Relaxed structures: Mo3VSe4Te4

One point defect at a time was put into Mo3VSe4Te4: Te vacancy (site 3 of 4); Te vacancy (site 4 of 4). The perfect cell has 24 atoms. Its lattice was held, and the atoms relaxed.

Mo3VSe4Te4 (P1), spin-polarized, relaxed in r2SCAN+rVV10:
24
Lattice="0 6.855 0 1.184 -3.4275 -5.8435 -13.8301 1.7137 0.0102" pbc="T T T"
Te -7.376 0 -5.666
Te -7.376 3.427 -5.666
Se -0.847 -1.713 -5.312
Se -0.847 1.714 -5.312
V -2.591 0 -4.76
V -2.591 3.428 -4.76
Mo -9.548 0 -4.048
Mo -9.548 3.427 -4.048
Se -11.312 1.714 -3.433
Se -11.312 5.141 -3.433
Se -4.487 0 -3.078
Se -4.487 3.428 -3.078
Te -7.902 1.714 -2.739
Te -7.902 5.141 -2.739
Te -1.21 0 -2.402
Te -1.21 3.428 -2.402
Mo -3.199 1.714 -1.721
Mo -3.199 5.141 -1.721
Mo -10.131 1.713 -1.199
Mo -10.131 5.141 -1.199
Te -12.122 3.427 -0.536
Te -12.122 6.855 -0.536
Se -5.152 1.714 -0.106
Se -5.152 5.142 -0.106

Mo3VSe4Te4 (started in P1), spin-polarized, relaxed in rVV10 (doubtful: it relaxed to a cell whose proportions differ from the given one's by over 8%):
{"group": "Cm", "cell": {"a": 27.622, "b": 3.486, "c": 6.05, "beta": 101.54}, "sites": [["Mo", "2a", 0.1245, 0, 0.7945], ["Mo", "2a", 0.1248, 0.5, 0.3073], ["Mo", "2a", 0.3719, 0, 0.7048], ["Se", "2a", 0.0644, 0, 0.4116], ["Se", "2a", 0.3125, 0, 0.9812], ["Se", "2a", 0.3147, 0.5, 0.47], ["Se", "2a", 0.4316, 0, 0.0903], ["Te", "2a", 0.0562, 0.5, 0.9074], ["Te", "2a", 0.1927, 0.5, 0.0305], ["Te", "2a", 0.1952, 0, 0.5317], ["Te", "2a", 0.4398, 0.5, 0.586], ["V", "2a", 0.3717, 0.5, 0.1846]]}

A neutral Te vacancy (site 3 of 4) in Mo3VSe4Te4 (P1), 24-atom cell, spin-polarized, relaxed in r2SCAN+rVV10:
23
Lattice="0 6.855 0 1.184 -3.4275 -5.8435 -13.8301 1.7137 0.0102" pbc="T T T"
Te -7.374 -0.001 -5.672
Te -7.374 3.427 -5.672
Se -0.858 -1.714 -5.312
Se -0.855 1.715 -5.31
V -2.596 0.002 -4.758
V -2.598 3.426 -4.758
Mo -9.551 -0.075 -3.998
Mo -9.552 3.502 -3.998
Se -11.268 1.713 -3.469
Se -11.368 5.141 -3.456
Se -4.501 0.001 -3.077
Se -4.502 3.428 -3.076
Te -7.896 1.713 -2.73
Te -1.218 0.001 -2.398
Te -1.222 3.428 -2.398
Mo -3.208 1.713 -1.722
Mo -3.206 5.142 -1.719
Mo -10.107 5.141 -1.304
Mo -10.128 1.713 -1.202
Te -12.085 3.46 -0.513
Te -12.086 6.822 -0.514
Se -5.162 1.714 -0.108
Se -5.163 5.141 -0.106

A neutral Te vacancy (site 3 of 4) in Mo3VSe4Te4 (P1), 24-atom cell, spin-polarized, relaxed in rVV10 (doubtful: it relaxed to a cell whose proportions differ from the given one's by over 8%):
23
Lattice="0 6.9718 0 1.1942 -3.4859 -5.9313 -13.8108 1.7429 0.0384" pbc="T T T"
Te -7.326 0 -5.734
Te -7.326 3.486 -5.734
Se -0.817 -1.744 -5.388
Se -0.815 1.743 -5.389
V -2.575 0.001 -4.821
V -2.578 3.484 -4.822
Mo -9.536 -0.078 -4.029
Mo -9.536 3.565 -4.029
Se -11.278 1.743 -3.493
Se -11.384 5.229 -3.482
Se -4.5 0.001 -3.128
Se -4.501 3.484 -3.127
Te -7.851 1.743 -2.747
Te -1.177 -0.001 -2.443
Te -1.184 3.486 -2.444
Mo -3.193 1.741 -1.741
Mo -3.196 5.23 -1.739
Mo -10.096 5.229 -1.301
Mo -10.12 1.743 -1.195
Te -12.105 3.518 -0.494
Te -12.105 6.94 -0.494
Se -5.17 1.743 -0.096
Se -5.172 5.228 -0.093
